Relaxed structures: Cu7Si

In Cu7Si, a fraction x of the Si atoms was replaced by Ge. Every composition used one cell of 24 atoms with 3 of these sites, and the atoms and the lattice relaxed.

Cu7Si (Immm), relaxed in r2SCAN:
{"group": "Immm", "cell": {"a": 5.061, "b": 5.062, "c": 7.186}, "sites": [["Cu", "2a", 0, 0, 0], ["Cu", "2b", 0, 0.5, 0.5], ["Cu", "2d", 0, 0.5, 0], ["Cu", "8k", 0.25, 0.25, 0.25], ["Si", "2c", 0, 0, 0.5]]}

Cu7Si (started in Immm), relaxed in PBEsol:
{"group": "I4/mmm", "cell": {"a": 5.046, "c": 7.164}, "sites": [["Cu", "2a", 0, 0, 0], ["Cu", "4c", 0, 0.5, 0], ["Cu", "8f", 0.25, 0.25, 0.25], ["Si", "2b", 0, 0, 0.5]]}

Cu7Si (Immm), relaxed in HSE06:
{"group": "Immm", "cell": {"a": 5.126, "b": 5.127, "c": 7.266}, "sites": [["Cu", "2a", 0, 0, 0], ["Cu", "2b", 0, 0.5, 0.5], ["Cu", "2d", 0, 0.5, 0], ["Cu", "8k", 0.25, 0.25, 0.25], ["Si", "2c", 0, 0, 0.5]]}

Cu21Si2Ge (Immm), relaxed in PBEsol:
{"group": "Immm", "cell": {"a": 5.064, "b": 7.182, "c": 15.191}, "sites": [["Cu", "2a", 0, 0, 0], ["Cu", "2b", 0, 0.5, 0.5], ["Cu", "2c", 0, 0, 0.5], ["Cu", "4i", 0, 0, 0.1675], ["Cu", "4i", 0, 0, 0.3339], ["Cu", "4j", 0, 0.5, 0.1686], ["Cu", "8k", 0.25, 0.25, 0.25], ["Cu", "16o", 0.2479, 0.2535, 0.4156], ["Ge", "2d", 0, 0.5, 0], ["Si", "4j", 0, 0.5, 0.3329]]}

Cu21Si2Ge (Immm), relaxed in r2SCAN+rVV10:
{"group": "Immm", "cell": {"a": 5.057, "b": 7.185, "c": 15.182}, "sites": [["Cu", "2a", 0, 0, 0], ["Cu", "2b", 0, 0.5, 0.5], ["Cu", "2c", 0, 0, 0.5], ["Cu", "4i", 0, 0, 0.1675], ["Cu", "4i", 0, 0, 0.3339], ["Cu", "4j", 0, 0.5, 0.1686], ["Cu", "8k", 0.25, 0.25, 0.25], ["Cu", "16o", 0.2479, 0.2536, 0.4155], ["Ge", "2d", 0, 0.5, 0], ["Si", "4j", 0, 0.5, 0.3329]]}

Cu21Si2Ge (Immm), relaxed in HSE06:
{"group": "Immm", "cell": {"a": 5.147, "b": 7.286, "c": 15.437}, "sites": [["Cu", "2a", 0, 0, 0], ["Cu", "2b", 0, 0.5, 0.5], ["Cu", "2c", 0, 0, 0.5], ["Cu", "4i", 0, 0, 0.1675], ["Cu", "4i", 0, 0, 0.3339], ["Cu", "4j", 0, 0.5, 0.1685], ["Cu", "8k", 0.25, 0.25, 0.25], ["Cu", "16o", 0.2479, 0.2536, 0.4155], ["Ge", "2d", 0, 0.5, 0], ["Si", "4j", 0, 0.5, 0.3328]]}

Cu21SiGe2 (Immm), relaxed in PBEsol:
{"group": "Immm", "cell": {"a": 5.082, "b": 7.202, "c": 15.24}, "sites": [["Cu", "2a", 0, 0, 0], ["Cu", "2b", 0, 0.5, 0.5], ["Cu", "2c", 0, 0, 0.5], ["Cu", "4i", 0, 0, 0.166], ["Cu", "4i", 0, 0, 0.3328], ["Cu", "4j", 0, 0.5, 0.165], ["Cu", "8k", 0.25, 0.25, 0.25], ["Cu", "16o", 0.2479, 0.2535, 0.0823], ["Ge", "4j", 0, 0.5, 0.3339], ["Si", "2d", 0, 0.5, 0]]}

Cu21SiGe2 (Immm), relaxed in HSE06:
{"group": "Immm", "cell": {"a": 5.166, "b": 7.308, "c": 15.493}, "sites": [["Cu", "2a", 0, 0, 0], ["Cu", "2b", 0, 0.5, 0.5], ["Cu", "2c", 0, 0, 0.5], ["Cu", "4i", 0, 0, 0.1659], ["Cu", "4i", 0, 0, 0.3328], ["Cu", "4j", 0, 0.5, 0.165], ["Cu", "8k", 0.25, 0.25, 0.25], ["Cu", "16o", 0.2478, 0.2536, 0.0822], ["Ge", "4j", 0, 0.5, 0.334], ["Si", "2d", 0, 0.5, 0]]}

Cu7Ge (Immm), relaxed in r2SCAN:
{"group": "Immm", "cell": {"a": 5.115, "b": 5.117, "c": 7.254}, "sites": [["Cu", "2a", 0, 0, 0], ["Cu", "2b", 0, 0.5, 0.5], ["Cu", "2d", 0, 0.5, 0], ["Cu", "8k", 0.25, 0.25, 0.25], ["Ge", "2c", 0, 0, 0.5]]}

Cu7Ge (Immm), relaxed in PBEsol:
{"group": "Immm", "cell": {"a": 5.096, "b": 5.098, "c": 7.227}, "sites": [["Cu", "2a", 0, 0, 0], ["Cu", "2b", 0, 0.5, 0.5], ["Cu", "2d", 0, 0.5, 0], ["Cu", "8k", 0.25, 0.25, 0.25], ["Ge", "2c", 0, 0, 0.5]]}

Cu7Ge (Immm), relaxed in HSE06:
{"group": "Immm", "cell": {"a": 5.182, "b": 5.184, "c": 7.336}, "sites": [["Cu", "2a", 0, 0, 0], ["Cu", "2b", 0, 0.5, 0.5], ["Cu", "2d", 0, 0.5, 0], ["Cu", "8k", 0.25, 0.25, 0.25], ["Ge", "2c", 0, 0, 0.5]]}
